Relaxed structures: CdHgS2

Hydrostatic pressure was applied to CdHgS2. The atoms and the lattice relaxed at each pressure.

CdHgS2 (R3m), relaxed in HSE06 (our DFT code):
{"group": "R3m", "cell": {"a": 4.177, "c": 40.871}, "sites": [["Cd", "3a", 0, 0, 0.1251], ["Cd", "3a", 0, 0, 0.8746], ["Hg", "3a", 0, 0, 0.3753], ["Hg", "3a", 0, 0, 0.6248], ["S", "3a", 0, 0, 0.1875], ["S", "3a", 0, 0, 0.4381], ["S", "3a", 0, 0, 0.6875], ["S", "3a", 0, 0, 0.9371]]}

CdHgS2 (R3m), relaxed in LDA (VASP):
{"group": "R3m", "cell": {"a": 4.107, "c": 40.165}, "sites": [["Cd", "3a", 0, 0, 0.1256], ["Cd", "3a", 0, 0, 0.8748], ["Hg", "3a", 0, 0, 0.3754], ["Hg", "3a", 0, 0, 0.6245], ["S", "3a", 0, 0, 0.0632], ["S", "3a", 0, 0, 0.3126], ["S", "3a", 0, 0, 0.5616], ["S", "3a", 0, 0, 0.8124]]}

CdHgS2 (R3m), relaxed in r2SCAN+D3(BJ)-ATM (our DFT code):
{"group": "R3m", "cell": {"a": 4.16, "c": 40.687}, "sites": [["Cd", "3a", 0, 0, 0.1255], ["Cd", "3a", 0, 0, 0.8749], ["Hg", "3a", 0, 0, 0.3753], ["Hg", "3a", 0, 0, 0.6246], ["S", "3a", 0, 0, 0.0632], ["S", "3a", 0, 0, 0.3125], ["S", "3a", 0, 0, 0.5617], ["S", "3a", 0, 0, 0.8124]]}

CdHgS2 (R3m), at 1.5 GPa, relaxed in HSE06 (our DFT code):
{"group": "R3m", "cell": {"a": 4.144, "c": 40.54}, "sites": [["Cd", "3a", 0, 0, 0.1254], ["Cd", "3a", 0, 0, 0.8749], ["Hg", "3a", 0, 0, 0.3752], ["Hg", "3a", 0, 0, 0.6247], ["S", "3a", 0, 0, 0.063], ["S", "3a", 0, 0, 0.3125], ["S", "3a", 0, 0, 0.5619], ["S", "3a", 0, 0, 0.8125]]}

CdHgS2 (R3m), at 1.5 GPa, relaxed in PBEsol (our DFT code):
{"group": "R3m", "cell": {"a": 4.108, "c": 40.16}, "sites": [["Cd", "3a", 0, 0, 0.1252], ["Cd", "3a", 0, 0, 0.8745], ["Hg", "3a", 0, 0, 0.3754], ["Hg", "3a", 0, 0, 0.6247], ["S", "3a", 0, 0, 0.1876], ["S", "3a", 0, 0, 0.4383], ["S", "3a", 0, 0, 0.6874], ["S", "3a", 0, 0, 0.9369]]}

CdHgS2 (R3m), at 1.5 GPa, relaxed in r2SCAN (our DFT code):
{"group": "R3m", "cell": {"a": 4.144, "c": 40.52}, "sites": [["Cd", "3a", 0, 0, 0.1255], ["Cd", "3a", 0, 0, 0.8749], ["Hg", "3a", 0, 0, 0.3753], ["Hg", "3a", 0, 0, 0.6245], ["S", "3a", 0, 0, 0.0632], ["S", "3a", 0, 0, 0.3125], ["S", "3a", 0, 0, 0.5616], ["S", "3a", 0, 0, 0.8124]]}

CdHgS2 (R3m), at 1.5 GPa, relaxed in r2SCAN+D3(BJ)-ATM (our DFT code):
{"group": "R3m", "cell": {"a": 4.129, "c": 40.369}, "sites": [["Cd", "3a", 0, 0, 0.1255], ["Cd", "3a", 0, 0, 0.8749], ["Hg", "3a", 0, 0, 0.3753], ["Hg", "3a", 0, 0, 0.6245], ["S", "3a", 0, 0, 0.0632], ["S", "3a", 0, 0, 0.3125], ["S", "3a", 0, 0, 0.5616], ["S", "3a", 0, 0, 0.8124]]}

CdHgS2 (R3m), at 1.5 GPa, relaxed in HISS (our DFT code):
{"group": "R3m", "cell": {"a": 4.12, "c": 40.307}, "sites": [["Cd", "3a", 0, 0, 0.1253], ["Cd", "3a", 0, 0, 0.875], ["Hg", "3a", 0, 0, 0.3752], ["Hg", "3a", 0, 0, 0.6247], ["S", "3a", 0, 0, 0.0628], ["S", "3a", 0, 0, 0.3125], ["S", "3a", 0, 0, 0.562], ["S", "3a", 0, 0, 0.8125]]}

CdHgS2 (R3m), at 3 GPa, relaxed in HSE06 (our DFT code):
{"group": "R3m", "cell": {"a": 4.115, "c": 40.244}, "sites": [["Cd", "3a", 0, 0, 0.1254], ["Cd", "3a", 0, 0, 0.8749], ["Hg", "3a", 0, 0, 0.3752], ["Hg", "3a", 0, 0, 0.6246], ["S", "3a", 0, 0, 0.063], ["S", "3a", 0, 0, 0.3125], ["S", "3a", 0, 0, 0.5619], ["S", "3a", 0, 0, 0.8124]]}

CdHgS2 (R3m), at 3 GPa, relaxed in PBEsol (our DFT code):
{"group": "R3m", "cell": {"a": 4.079, "c": 39.875}, "sites": [["Cd", "3a", 0, 0, 0.1255], ["Cd", "3a", 0, 0, 0.8748], ["Hg", "3a", 0, 0, 0.3753], ["Hg", "3a", 0, 0, 0.6245], ["S", "3a", 0, 0, 0.0632], ["S", "3a", 0, 0, 0.3126], ["S", "3a", 0, 0, 0.5616], ["S", "3a", 0, 0, 0.8124]]}

CdHgS2 (R3m), at 3 GPa, relaxed in r2SCAN (our DFT code):
{"group": "R3m", "cell": {"a": 4.115, "c": 40.223}, "sites": [["Cd", "3a", 0, 0, 0.1251], ["Cd", "3a", 0, 0, 0.8744], ["Hg", "3a", 0, 0, 0.3755], ["Hg", "3a", 0, 0, 0.6247], ["S", "3a", 0, 0, 0.1876], ["S", "3a", 0, 0, 0.4384], ["S", "3a", 0, 0, 0.6875], ["S", "3a", 0, 0, 0.9368]]}

CdHgS2 (R3m), at 3 GPa, relaxed in r2SCAN+D3(BJ)-ATM (our DFT code):
{"group": "R3m", "cell": {"a": 4.101, "c": 40.081}, "sites": [["Cd", "3a", 0, 0, 0.1256], ["Cd", "3a", 0, 0, 0.8749], ["Hg", "3a", 0, 0, 0.3753], ["Hg", "3a", 0, 0, 0.6245], ["S", "3a", 0, 0, 0.0632], ["S", "3a", 0, 0, 0.3125], ["S", "3a", 0, 0, 0.5616], ["S", "3a", 0, 0, 0.8124]]}

CdHgS2 (R3m), at 3 GPa, relaxed in HISS (our DFT code):
{"group": "R3m", "cell": {"a": 4.093, "c": 40.034}, "sites": [["Cd", "3a", 0, 0, 0.1254], ["Cd", "3a", 0, 0, 0.875], ["Hg", "3a", 0, 0, 0.3752], ["Hg", "3a", 0, 0, 0.6247], ["S", "3a", 0, 0, 0.0629], ["S", "3a", 0, 0, 0.3125], ["S", "3a", 0, 0, 0.562], ["S", "3a", 0, 0, 0.8124]]}

CdHgS2 (R3m), at 4.5 GPa, relaxed in HSE06 (our DFT code):
{"group": "R3m", "cell": {"a": 4.088, "c": 39.973}, "sites": [["Cd", "3a", 0, 0, 0.1255], ["Cd", "3a", 0, 0, 0.8749], ["Hg", "3a", 0, 0, 0.3752], ["Hg", "3a", 0, 0, 0.6246], ["S", "3a", 0, 0, 0.063], ["S", "3a", 0, 0, 0.3125], ["S", "3a", 0, 0, 0.5618], ["S", "3a", 0, 0, 0.8124]]}

CdHgS2 (R3m), at 4.5 GPa, relaxed in PBEsol (our DFT code):
{"group": "R3m", "cell": {"a": 4.054, "c": 39.609}, "sites": [["Cd", "3a", 0, 0, 0.1256], ["Cd", "3a", 0, 0, 0.8748], ["Hg", "3a", 0, 0, 0.3754], ["Hg", "3a", 0, 0, 0.6245], ["S", "3a", 0, 0, 0.0632], ["S", "3a", 0, 0, 0.3126], ["S", "3a", 0, 0, 0.5616], ["S", "3a", 0, 0, 0.8124]]}

CdHgS2 (R3m), at 4.5 GPa, relaxed in r2SCAN (our DFT code):
{"group": "R3m", "cell": {"a": 4.088, "c": 39.952}, "sites": [["Cd", "3a", 0, 0, 0.1256], ["Cd", "3a", 0, 0, 0.8749], ["Hg", "3a", 0, 0, 0.3753], ["Hg", "3a", 0, 0, 0.6245], ["S", "3a", 0, 0, 0.0632], ["S", "3a", 0, 0, 0.3125], ["S", "3a", 0, 0, 0.5616], ["S", "3a", 0, 0, 0.8124]]}

CdHgS2 (R3m), at 4.5 GPa, relaxed in r2SCAN+D3(BJ)-ATM (our DFT code):
{"group": "R3m", "cell": {"a": 4.075, "c": 39.817}, "sites": [["Cd", "3a", 0, 0, 0.1256], ["Cd", "3a", 0, 0, 0.8749], ["Hg", "3a", 0, 0, 0.3753], ["Hg", "3a", 0, 0, 0.6245], ["S", "3a", 0, 0, 0.0632], ["S", "3a", 0, 0, 0.3125], ["S", "3a", 0, 0, 0.5616], ["S", "3a", 0, 0, 0.8124]]}

CdHgS2 (R3m), at 4.5 GPa, relaxed in HISS (our DFT code):
{"group": "R3m", "cell": {"a": 4.068, "c": 39.783}, "sites": [["Cd", "3a", 0, 0, 0.1254], ["Cd", "3a", 0, 0, 0.8749], ["Hg", "3a", 0, 0, 0.3752], ["Hg", "3a", 0, 0, 0.6247], ["S", "3a", 0, 0, 0.0629], ["S", "3a", 0, 0, 0.3125], ["S", "3a", 0, 0, 0.5619], ["S", "3a", 0, 0, 0.8124]]}

CdHgS2 (R3m), at 6 GPa, relaxed in HSE06 (our DFT code):
{"group": "R3m", "cell": {"a": 4.064, "c": 39.723}, "sites": [["Cd", "3a", 0, 0, 0.1251], ["Cd", "3a", 0, 0, 0.8745], ["Hg", "3a", 0, 0, 0.3754], ["Hg", "3a", 0, 0, 0.6247], ["S", "3a", 0, 0, 0.1876], ["S", "3a", 0, 0, 0.4382], ["S", "3a", 0, 0, 0.6875], ["S", "3a", 0, 0, 0.937]]}

CdHgS2 (R3m), at 6 GPa, relaxed in PBEsol (our DFT code):
{"group": "R3m", "cell": {"a": 4.03, "c": 39.364}, "sites": [["Cd", "3a", 0, 0, 0.1256], ["Cd", "3a", 0, 0, 0.8748], ["Hg", "3a", 0, 0, 0.3754], ["Hg", "3a", 0, 0, 0.6245], ["S", "3a", 0, 0, 0.0632], ["S", "3a", 0, 0, 0.3126], ["S", "3a", 0, 0, 0.5616], ["S", "3a", 0, 0, 0.8123]]}

CdHgS2 (R3m), at 6 GPa, relaxed in r2SCAN (our DFT code):
{"group": "R3m", "cell": {"a": 4.064, "c": 39.7}, "sites": [["Cd", "3a", 0, 0, 0.1251], ["Cd", "3a", 0, 0, 0.8744], ["Hg", "3a", 0, 0, 0.3755], ["Hg", "3a", 0, 0, 0.6247], ["S", "3a", 0, 0, 0.1876], ["S", "3a", 0, 0, 0.4384], ["S", "3a", 0, 0, 0.6875], ["S", "3a", 0, 0, 0.9368]]}

CdHgS2 (R3m), at 6 GPa, relaxed in LDA (VASP):
{"group": "R3m", "cell": {"a": 4.008, "c": 39.15}, "sites": [["Cd", "3a", 0, 0, 0.1257], ["Cd", "3a", 0, 0, 0.8748], ["Hg", "3a", 0, 0, 0.3754], ["Hg", "3a", 0, 0, 0.6244], ["S", "3a", 0, 0, 0.0634], ["S", "3a", 0, 0, 0.3126], ["S", "3a", 0, 0, 0.5614], ["S", "3a", 0, 0, 0.8123]]}

CdHgS2 (R3m), at 6 GPa, relaxed in r2SCAN+D3(BJ)-ATM (our DFT code):
{"group": "R3m", "cell": {"a": 4.052, "c": 39.571}, "sites": [["Cd", "3a", 0, 0, 0.1256], ["Cd", "3a", 0, 0, 0.8749], ["Hg", "3a", 0, 0, 0.3753], ["Hg", "3a", 0, 0, 0.6245], ["S", "3a", 0, 0, 0.0632], ["S", "3a", 0, 0, 0.3125], ["S", "3a", 0, 0, 0.5615], ["S", "3a", 0, 0, 0.8124]]}

CdHgS2 (R3m), at 6 GPa, relaxed in HISS (our DFT code):
{"group": "R3m", "cell": {"a": 4.046, "c": 39.55}, "sites": [["Cd", "3a", 0, 0, 0.1254], ["Cd", "3a", 0, 0, 0.8749], ["Hg", "3a", 0, 0, 0.3752], ["Hg", "3a", 0, 0, 0.6247], ["S", "3a", 0, 0, 0.0629], ["S", "3a", 0, 0, 0.3125], ["S", "3a", 0, 0, 0.5619], ["S", "3a", 0, 0, 0.8124]]}
